Relaxed structures: Pb3SeTe2

Films of Pb3SeTe2 with (100) faces were cut to different thicknesses. Each has the bulk's composition, and bare surfaces. Indices refer to the conventional cell of the ordered crystal (Pmmn). On the cubic axes of the simpler crystal in which Se and Te aren't told apart, (100) is of the type {110}. The in-plane lattice was held at the bulk's, and all atoms relaxed.

Pb3SeTe2 (Pmmn), relaxed in r2SCAN (VASP):
{"group": "Pmmn", "origin": 2, "cell": {"a": 4.525, "b": 6.45, "c": 13.601}, "sites": [["Pb", "2b", 0.25, 0.75, 0.0827], ["Pb", "2b", 0.25, 0.75, 0.4263], ["Pb", "2b", 0.25, 0.75, 0.7374], ["Se", "2a", 0.25, 0.25, 0.4186], ["Te", "2a", 0.25, 0.25, 0.0887], ["Te", "2a", 0.25, 0.25, 0.7446]]}

The (100) surface of Pb3SeTe2 (Pmmn), 4.5 Å film, relaxed in r2SCAN (VASP):
12
Lattice="6.4496 0 0 0 13.6053 0 0 0 15.2275" pbc="T T F"
Te 0 1.197 6.412
Te 0 10.074 6.461
Se 0 5.702 6.735
Pb 3.225 5.746 6.697
Pb 3.225 10.14 6.764
Pb 3.225 1.15 6.866
Pb 0 12.455 8.361
Pb 0 3.465 8.463
Pb 0 7.859 8.531
Se 3.225 7.903 8.493
Te 3.225 3.531 8.766
Te 3.225 12.408 8.816

The (100) surface of Pb3SeTe2 (Pmmn), 4.5 Å film, relaxed in PBEsol (VASP):
12
Lattice="6.3621 0 0 0 13.4166 0 0 0 15.2275" pbc="T T F"
Te 0 1.176 6.357
Te 0 9.925 6.412
Se 0 5.625 6.683
Pb 3.181 5.661 6.732
Pb 3.181 10.009 6.817
Pb 3.181 1.139 6.917
Pb 0 12.277 8.31
Pb 0 3.408 8.41
Pb 0 7.755 8.495
Se 3.181 7.792 8.544
Te 3.181 3.492 8.816
Te 3.181 12.241 8.87

The (100) surface of Pb3SeTe2 (Pmmn), 6.7 Å film, relaxed in r2SCAN (VASP):
18
Lattice="6.4496 0 0 0 13.6053 0 0 0 17.455" pbc="T T F"
Te 0 1.205 6.433
Te 0 10.241 6.418
Pb 3.225 1.094 6.61
Pb 3.225 5.764 6.636
Se 0 5.719 6.661
Pb 3.225 10.017 6.651
Te 3.225 3.467 8.727
Pb 0 3.567 8.727
Pb 0 7.815 8.727
Se 3.225 7.832 8.727
Te 3.225 12.379 8.727
Pb 0 12.485 8.727
Pb 3.225 1.094 10.845
Se 0 5.719 10.794
Pb 3.225 5.764 10.819
Pb 3.225 10.017 10.804
Te 0 1.205 11.022
Te 0 10.241 11.037

The (100) surface of Pb3SeTe2 (Pmmn), 6.7 Å film, relaxed in PBEsol (VASP):
18
Lattice="6.3621 0 0 0 13.4166 0 0 0 17.455" pbc="T T F"
Te 0 1.166 6.487
Te 0 10.035 6.474
Pb 3.181 1.109 6.636
Pb 3.181 5.718 6.633
Se 0 5.609 6.673
Pb 3.181 9.905 6.656
Te 3.181 3.444 8.727
Pb 0 3.501 8.727
Pb 0 7.712 8.727
Se 3.181 7.764 8.727
Te 3.181 12.223 8.727
Pb 0 12.29 8.727
Pb 3.181 1.109 10.819
Se 0 5.609 10.782
Pb 3.181 5.718 10.822
Pb 3.181 9.905 10.799
Te 0 1.166 10.968
Te 0 10.035 10.981

The (100) surface of Pb3SeTe2 (Pmmn), 8.9 Å film, relaxed in r2SCAN (VASP):
24
Lattice="6.4496 0 0 0 13.6053 0 0 0 19.6825" pbc="T T F"
Te 0 1.206 6.246
Te 0 10.085 6.31
Se 0 5.7 6.538
Pb 3.225 1.126 6.604
Pb 3.225 5.771 6.625
Pb 3.225 10.078 6.693
Pb 0 3.477 8.321
Pb 0 12.471 8.251
Pb 0 7.833 8.408
Se 3.225 7.882 8.524
Te 3.225 3.437 8.588
Te 3.225 12.45 8.638
Te 0 1.155 11.045
Te 0 10.168 11.095
Se 0 5.723 11.158
Pb 3.225 5.773 11.275
Pb 3.225 1.135 11.431
Pb 3.225 10.128 11.361
Pb 0 3.527 12.989
Pb 0 7.835 13.057
Se 3.225 7.905 13.145
Pb 0 12.479 13.079
Te 3.225 3.521 13.372
Te 3.225 12.399 13.437

The (100) surface of Pb3SeTe2 (Pmmn), 8.9 Å film, relaxed in PBEsol (VASP):
24
Lattice="6.3621 0 0 0 13.4166 0 0 0 19.6825" pbc="T T F"
Te 0 1.192 6.273
Te 0 9.937 6.339
Se 0 5.62 6.554
Pb 3.181 1.111 6.717
Pb 3.181 5.686 6.738
Pb 3.181 9.95 6.81
Pb 0 12.296 8.282
Pb 0 3.428 8.353
Pb 0 7.721 8.449
Se 3.181 7.779 8.648
Te 3.181 3.382 8.71
Te 3.181 12.287 8.763
Te 0 1.13 10.919
Se 0 5.637 11.034
Te 0 10.034 10.972
Pb 3.181 5.696 11.233
Pb 3.181 9.988 11.329
Pb 3.181 1.12 11.4
Pb 0 3.467 12.873
Pb 0 7.731 12.944
Pb 0 12.305 12.965
Se 3.181 7.796 13.129
Te 3.181 3.48 13.343
Te 3.181 12.224 13.41
